Relaxed structures: Mg2GdNi9

One point defect at a time was put into Mg2GdNi9: Mg vacancy; Ni vacancy (site 3 of 3). The perfect cell has 36 atoms. Its lattice was held, and the atoms relaxed.

Mg2GdNi9 (R-3m), spin-polarized, relaxed in PBEsol:
{"group": "R-3m", "cell": {"a": 4.788, "c": 23.341}, "sites": [["Gd", "3a", 0, 0, 0], ["Mg", "6c", 0, 0, 0.1438], ["Ni", "3b", 0, 0, 0.5], ["Ni", "6c", 0, 0, 0.3335], ["Ni", "18h", 0.0022, 0.5011, 0.9155]]}

A neutral Mg vacancy in Mg2GdNi9 (R-3m), 36-atom cell, spin-polarized, relaxed in PBEsol:
35
Lattice="0 2.7645 -7.7802 0 8.2936 0 7.1825 -4.1468 0" pbc="T T T"
Gd 4.79 2.764 -7.777
Ni 0 5.534 -7.774
Ni 4.786 5.526 -7.779
Gd 2.393 6.91 -7.777
Ni 2.396 9.673 -7.779
Gd 0 2.767 -7.691
Ni 3.606 0.68 -5.803
Ni 5.977 0.705 -5.813
Ni 2.411 2.763 -5.812
Ni 3.576 4.827 -5.803
Ni 5.979 4.828 -5.81
Ni 1.205 4.852 -5.813
Ni 0 6.933 -5.804
Ni 4.771 6.91 -5.812
Ni 1.204 8.975 -5.81
Mg 4.789 2.764 -4.41
Mg 2.394 6.911 -4.41
Ni 2.427 1.361 -3.889
Ni 4.756 5.508 -3.889
Ni 0 5.57 -3.89
Mg 4.921 -0.077 -3.416
Mg 2.261 4.07 -3.416
Mg 0 8.441 -3.402
Ni 2.399 -0.01 -1.974
Ni 3.603 2.072 -1.978
Ni 5.981 2.087 -1.975
Ni 0 4.145 -1.955
Ni 4.784 4.137 -1.974
Ni 1.201 6.233 -1.975
Ni 3.58 6.219 -1.978
Ni 5.99 -2.073 -1.95
Ni 1.192 2.074 -1.95
Ni 2.395 1.377 -0.001
Ni 0 5.542 -0.001
Ni 4.788 5.524 -0.001

A neutral Ni vacancy (site 3 of 3) in Mg2GdNi9 (R-3m), 36-atom cell, spin-polarized, relaxed in PBEsol:
35
Lattice="0 2.7645 -7.7802 0 8.2936 0 7.1825 -4.1468 0" pbc="T T T"
Ni 2.384 1.401 -7.77
Gd 4.793 2.765 -7.769
Ni 4.771 5.523 -7.779
Gd 2.402 6.922 -7.771
Gd 7.169 6.901 -7.775
Ni 3.592 0.696 -5.788
Ni 5.982 0.687 -5.82
Ni 2.383 2.782 -5.799
Ni 1.205 4.833 -5.821
Ni 3.579 4.833 -5.815
Ni 5.99 4.829 -5.815
Ni 0.004 6.914 -5.818
Ni 4.786 6.923 -5.808
Ni 1.18 8.987 -5.79
Mg 7.178 -1.38 -4.429
Mg 4.789 2.766 -4.419
Mg 2.391 6.911 -4.421
Ni 2.388 1.39 -3.859
Ni 0.01 5.508 -3.893
Ni 4.801 5.533 -3.892
Mg 4.796 -0.003 -3.361
Mg 2.4 4.149 -3.351
Mg 0 8.287 -3.355
Ni 6.014 -2.059 -1.965
Ni 2.394 0.012 -1.976
Ni 3.583 2.066 -1.974
Ni 5.972 2.061 -1.976
Ni 0.002 4.111 -1.967
Ni 4.788 4.138 -1.969
Ni 1.207 6.226 -1.973
Ni 3.592 6.241 -1.974
Ni 4.782 -2.746 -0.002
Ni 2.376 1.387 -0.034
Ni 0.034 2.748 -0.025
Ni 0.012 5.513 -0.008
